Crystal record: ScTi6Sn6 (P6/mmm)

This crystal was built from ScMn6Sn6 (P6/mmm) by replacing Mn by Ti.

VASP relaxed the cell in PBE, with PBE PAW potentials (Sc_sv, Ti_sv, Sn_d), a 500 eV cutoff, Gaussian smearing of 0.1 eV. A copy was also relaxed with the machine-learned potential SevenNet-0.

Computing times, on virtual CPUs of a shared server
Method | k-points | One run
PBE (VASP) | 7×7×4 | 74 s on 8 CPUs
r2SCAN (VASP) | 7×7×4 | 2.8 min on 4 CPUs
SevenNet-0 | n/a | under 1 s on 1 CPU
One run is the wall time to compute the 13-atom cell from scratch, at fixed geometry with those k-points, plus any analysis of its bands, orbitals and charges, which differs between methods.

The density of states is a broadened average over interpolated bands, and can be 20% or more from the value at the Fermi level itself.

The crystal is hexagonal, P6/mmm (No. 191), with a = 5.687 Å, c = 9.636 Å. Its sites are Sc 1a (0, 0, 0); Ti 6i (0, 1/2, 0.247); Sn 2e (0, 0, 0.305), 2d (1/3, 2/3, 1/2), 2c (1/3, 2/3, 0).

Method | Formation energy (eV/atom) | Volume per atom (Å³) | Bulk modulus (GPa) | Density of states within 0.4 eV of E_F (states/eV per atom)
PBE | −0.396 | 20.76 | n/a | 1.00
SevenNet-0 | −0.464 | 20.89 | 85 | n/a

It has no band gap in PBE, and the states at the Fermi level are mainly Ti d.

At 0 K, SevenNet-0 finds a vibration that is very soft or unstable.